Relaxed structures: Li2TaNbO6

One point defect at a time was put into Li2TaNbO6: Ta-on-Nb antisite; F interstitial. The perfect cell has 40 atoms. Its lattice was held, and the atoms relaxed.

A neutral Ta-on-Nb antisite in Li2TaNbO6 (R3), 40-atom cell, relaxed in PBEsol (Quantum ESPRESSO):
{"group": "R3", "cell": {"a": 10.268, "c": 13.793}, "sites": [["Li", "3a", 0, 0, 0.2829], ["Li", "3a", 0, 0, 0.7824], ["Li", "9b", 0.0004, 0.5, 0.2851], ["Li", "9b", 0.0005, 0.5003, 0.7819], ["Nb", "9b", 0.1667, 0.3334, 0.8345], ["O", "9b", 0.0047, 0.6901, 0.2352], ["O", "9b", 0.0052, 0.19, 0.2349], ["O", "9b", 0.0057, 0.8157, 0.735], ["O", "9b", 0.0059, 0.3159, 0.7347], ["O", "9b", 0.0183, 0.1614, 0.9016], ["O", "9b", 0.0184, 0.857, 0.4016], ["O", "9b", 0.1723, 0.149, 0.0682], ["O", "9b", 0.1725, 0.0244, 0.5682], ["Ta", "3a", 0, 0, 0.0004], ["Ta", "3a", 0, 0, 0.4977], ["Ta", "9b", 0.167, 0.3354, 0.333]]}

A neutral F interstitial in Li2TaNbO6 (R3), 40-atom cell, spin-polarized, relaxed in PBEsol (Quantum ESPRESSO):
{"group": "R3", "cell": {"a": 10.268, "c": 13.793}, "sites": [["F", "3a", 0, 0, 0.1592], ["Li", "3a", 0, 0, 0.2919], ["Li", "3a", 0, 0, 0.7899], ["Li", "9b", 0.1665, 0.829, 0.1121], ["Li", "9b", 0.1675, 0.8299, 0.6142], ["Nb", "3a", 0, 0, 0.5018], ["Nb", "9b", 0.0059, 0.5051, 0.4992], ["O", "9b", 0.0009, 0.8206, 0.7364], ["O", "9b", 0.0073, 0.3164, 0.7372], ["O", "9b", 0.014, 0.7, 0.2306], ["O", "9b", 0.0203, 0.8584, 0.4], ["O", "9b", 0.0254, 0.1581, 0.9038], ["O", "9b", 0.1304, 0.4602, 0.9078], ["O", "9b", 0.168, 0.6932, 0.7208], ["O", "9b", 0.1687, 0.0181, 0.5684], ["Ta", "3a", 0, 0, 0.0122], ["Ta", "9b", 0.166, 0.3358, 0.3337]]}
